Relaxed structures: CuGaTe2

In CuGaTe2, one Cu atom in 16 was replaced by Ge, Se or Mo. All runs used one cell of 64 atoms, in which the atoms and the lattice relaxed.

Ge substituting for Cu in CuGaTe2 (I-42d), 1 in 16, relaxed in r2SCAN:
{"group": "I-4", "cell": {"a": 12.141, "c": 24.187}, "sites": [["Cu", "2b", 0, 0, 0.5], ["Cu", "4f", 0, 0.5, 0.5001], ["Cu", "8g", 0.0006, 0.2492, 0.3747], ["Cu", "8g", 0.0038, 0.2543, 0.873], ["Cu", "8g", 0.2499, 0.2499, 0.2499], ["Ga", "2c", 0, 0.5, 0.25], ["Ga", "2d", 0, 0.5, 0.75], ["Ga", "4e", 0, 0, 0.2504], ["Ga", "8g", 0.0001, 0.2497, 0.6255], ["Ga", "8g", 0.0027, 0.7445, 0.1276], ["Ga", "8g", 0.2443, 0.7554, 0.5011], ["Ge", "2a", 0, 0, 0], ["Te", "8g", 0.1166, 0.8772, 0.4369], ["Te", "8g", 0.1175, 0.3745, 0.4375], ["Te", "8g", 0.1195, 0.376, 0.9375], ["Te", "8g", 0.1225, 0.632, 0.3116], ["Te", "8g", 0.1249, 0.6297, 0.8117], ["Te", "8g", 0.125, 0.1309, 0.8119], ["Te", "8g", 0.1251, 0.131, 0.3122], ["Te", "8g", 0.1326, 0.8617, 0.9308]]}

Ge substituting for Cu in CuGaTe2 (I-42d), 1 in 16, relaxed in PBEsol:
{"group": "I-4", "cell": {"a": 12.044, "c": 24.057}, "sites": [["Cu", "2b", 0, 0, 0.5], ["Cu", "4f", 0, 0.5, 0.5], ["Cu", "8g", 0.0004, 0.2492, 0.3748], ["Cu", "8g", 0.0041, 0.2543, 0.8729], ["Cu", "8g", 0.2496, 0.2497, 0.2498], ["Ga", "2c", 0, 0.5, 0.25], ["Ga", "2d", 0, 0.5, 0.75], ["Ga", "4e", 0, 0, 0.2506], ["Ga", "8g", 0.0003, 0.2498, 0.6254], ["Ga", "8g", 0.0031, 0.7443, 0.1278], ["Ga", "8g", 0.2445, 0.7551, 0.5012], ["Ge", "2a", 0, 0, 0], ["Te", "8g", 0.1151, 0.877, 0.4369], ["Te", "8g", 0.1157, 0.3745, 0.4375], ["Te", "8g", 0.1177, 0.3761, 0.9375], ["Te", "8g", 0.1226, 0.6338, 0.3117], ["Te", "8g", 0.1249, 0.6315, 0.8117], ["Te", "8g", 0.1251, 0.1327, 0.8117], ["Te", "8g", 0.1251, 0.1327, 0.3123], ["Te", "8g", 0.1314, 0.8615, 0.9304]]}

Se substituting for Cu in CuGaTe2 (I-42d), 1 in 16, spin-polarized, relaxed in r2SCAN:
64
Lattice="12.1332 0.0179 0.0309 -0.0178 -12.1115 0.0418 6.0448 6.1064 -12.0441" pbc="T T T"
Cu 12.017 -5.99 -11.97
Ga 15.076 -3.037 -11.977
Ga 9.063 3.098 -12.003
Cu 18.074 -5.943 -11.925
Te 7.638 -1.125 -10.822
Te 10.573 -4.476 -10.464
Te 13.498 -1.466 -10.522
Te 10.707 1.628 -10.521
Te 16.646 1.599 -10.501
Te 7.446 4.603 -10.528
Te 13.514 4.606 -10.537
Te 16.65 -4.426 -10.425
Ga 9.097 -6.12 -8.972
Ga 15.093 -5.99 -9.037
Cu 12.08 -2.981 -8.99
Ga 15.084 0.03 -9.014
Ga 9.127 0.124 -9.023
Cu 6.022 3.057 -9.035
Cu 12.168 3.075 -9.006
Se 7.138 -2.758 -8.716
Te 10.623 -7.665 -7.451
Te 4.441 -7.625 -7.524
Te 13.579 -4.447 -7.486
Te 4.462 -1.55 -7.538
Te 10.559 -1.535 -7.499
Te 7.527 1.611 -7.524
Te 13.621 1.62 -7.49
Te 7.85 -4.769 -7.074
Ga 12.103 -6.032 -5.958
Cu 15.11 -2.994 -6.002
Ga 6.002 -0.002 -6.049
Ga 12.095 0.032 -6.019
Cu 9.073 3.023 -6.013
Cu 15.131 3.056 -5.984
Ga 5.92 -6.159 -5.915
Cu 9.219 -2.927 -5.804
Te 7.594 -7.603 -4.453
Te 4.416 -4.517 -4.489
Te 7.586 -1.478 -4.491
Te 13.693 -1.456 -4.503
Te 4.448 1.522 -4.521
Te 10.516 1.525 -4.492
Te 13.673 -7.547 -4.441
Te 10.592 -4.528 -4.375
Ga 6.039 -9.127 -2.969
Ga 12.082 -9.066 -2.953
Cu 3.002 -6.052 -2.982
Cu 9.044 -6.061 -2.975
Ga 6.021 -3.008 -2.991
Ga 12.154 -2.954 -2.952
Cu 2.99 0.029 -3.005
Cu 9.067 0.009 -2.988
Te 1.444 -10.663 -1.454
Te 4.548 -7.505 -1.511
Te 10.517 -7.529 -1.466
Te 1.507 -4.563 -1.497
Te 7.543 -4.587 -1.496
Te 4.495 -1.428 -1.496
Te 10.593 -1.409 -1.466
Te 7.511 -10.692 -1.443
Cu 11.953 -5.916 -0.099
Ga 3.028 -9.084 -0.032
Cu 6.037 -6.041 0.006
Ga 9.052 -2.996 0.006

Se substituting for Cu in CuGaTe2 (I-42d), 1 in 16, spin-polarized, relaxed in PBEsol (doubtful):
64
Lattice="12.0229 -0.0045 0.017 0.0045 -11.9921 0.059 5.9923 6.0524 -11.9755" pbc="T T T"
Cu 11.929 -5.931 -11.887
Ga 14.978 -3.019 -11.86
Ga 8.979 3.071 -11.911
Cu 17.933 -5.864 -11.818
Te 7.533 -1.085 -10.825
Te 10.63 1.598 -10.451
Te 7.351 4.573 -10.454
Te 13.381 4.572 -10.485
Te 10.524 -4.438 -10.395
Te 13.367 -1.451 -10.445
Te 16.495 1.569 -10.424
Te 16.619 -4.32 -10.283
Ga 14.997 -5.909 -8.98
Ga 8.999 0.095 -8.994
Cu 5.965 3.033 -8.975
Cu 12.084 3.033 -8.97
Ga 9.038 -6.045 -8.885
Se 7.395 -2.966 -8.89
Cu 11.986 -2.96 -8.93
Ga 14.969 -0.017 -8.895
Te 4.531 -1.625 -7.599
Te 4.39 -7.582 -7.467
Te 10.406 -1.587 -7.481
Te 7.452 1.611 -7.476
Te 10.569 -7.631 -7.406
Te 13.48 -4.375 -7.43
Te 13.486 1.601 -7.444
Te 7.79 -4.758 -6.971
Cu 15.032 -2.924 -6.013
Ga 5.915 -0.032 -6.044
Ga 11.95 -0.012 -6.021
Cu 9.002 2.987 -5.995
Ga 5.842 -6.114 -5.854
Ga 12.009 -5.978 -5.92
Cu 14.978 3 -5.943
Cu 9.106 -2.913 -5.752
Te 4.336 -4.454 -4.456
Te 7.525 -1.453 -4.456
Te 13.599 -1.447 -4.512
Te 4.388 1.496 -4.498
Te 10.395 1.493 -4.478
Te 7.561 -7.539 -4.436
Te 13.583 -7.482 -4.4
Te 10.485 -4.483 -4.343
Cu 8.957 -6 -2.967
Ga 5.963 -2.982 -2.967
Cu 2.955 0.032 -2.982
Cu 8.99 0.003 -2.966
Ga 6.024 -9.049 -2.942
Ga 11.988 -8.996 -2.924
Cu 2.986 -5.978 -2.937
Ga 12.069 -2.911 -2.942
Te 10.404 -7.453 -1.469
Te 4.536 -7.418 -1.511
Te 7.477 -4.568 -1.482
Te 1.484 -4.527 -1.478
Te 4.444 -1.397 -1.482
Te 1.45 -10.573 -1.417
Te 7.475 -10.619 -1.404
Te 10.507 -1.37 -1.448
Cu 11.794 -5.843 -0.124
Ga 3.021 -8.978 -0.001
Cu 5.991 -5.993 0.014
Ga 8.98 -2.974 0.01

Mo substituting for Cu in CuGaTe2 (I-42d), 1 in 16, relaxed in r2SCAN:
{"group": "I-4", "cell": {"a": 12.09, "c": 24.175}, "sites": [["Cu", "2b", 0, 0, 0.5], ["Cu", "4f", 0, 0.5, 0.0003], ["Cu", "8g", 0.0004, 0.2494, 0.3746], ["Cu", "8g", 0.0039, 0.2521, 0.8741], ["Cu", "8g", 0.2491, 0.7506, 0.7504], ["Ga", "2c", 0, 0.5, 0.25], ["Ga", "2d", 0, 0.5, 0.75], ["Ga", "4e", 0, 0, 0.2505], ["Ga", "8g", 0.0003, 0.2495, 0.6249], ["Ga", "8g", 0.0019, 0.7482, 0.1268], ["Ga", "8g", 0.2478, 0.249, 0.4991], ["Mo", "2a", 0, 0, 0], ["Te", "8g", 0.1182, 0.8752, 0.4373], ["Te", "8g", 0.1184, 0.3752, 0.437], ["Te", "8g", 0.1188, 0.8729, 0.9356], ["Te", "8g", 0.1197, 0.3763, 0.9377], ["Te", "8g", 0.124, 0.6316, 0.3121], ["Te", "8g", 0.1247, 0.6314, 0.8129], ["Te", "8g", 0.125, 0.1315, 0.8113], ["Te", "8g", 0.1253, 0.1307, 0.3125]]}

Mo substituting for Cu in CuGaTe2 (I-42d), 1 in 16, relaxed in PBEsol:
{"group": "I-4", "cell": {"a": 11.996, "c": 24.036}, "sites": [["Cu", "2b", 0, 0, 0.5], ["Cu", "4f", 0, 0.5, 0.0004], ["Cu", "8g", 0.0005, 0.2493, 0.3745], ["Cu", "8g", 0.0042, 0.2524, 0.8741], ["Cu", "8g", 0.2491, 0.7506, 0.7504], ["Ga", "2c", 0, 0.5, 0.25], ["Ga", "2d", 0, 0.5, 0.75], ["Ga", "4e", 0, 0, 0.2506], ["Ga", "8g", 0.0004, 0.2493, 0.6249], ["Ga", "8g", 0.0017, 0.7484, 0.1268], ["Ga", "8g", 0.2476, 0.2491, 0.499], ["Mo", "2a", 0, 0, 0], ["Te", "8g", 0.1163, 0.8751, 0.4373], ["Te", "8g", 0.1166, 0.3753, 0.4369], ["Te", "8g", 0.1166, 0.8727, 0.9357], ["Te", "8g", 0.118, 0.3765, 0.9378], ["Te", "8g", 0.1239, 0.6334, 0.3121], ["Te", "8g", 0.1248, 0.6332, 0.8129], ["Te", "8g", 0.1248, 0.1332, 0.8112], ["Te", "8g", 0.1254, 0.1324, 0.3125]]}
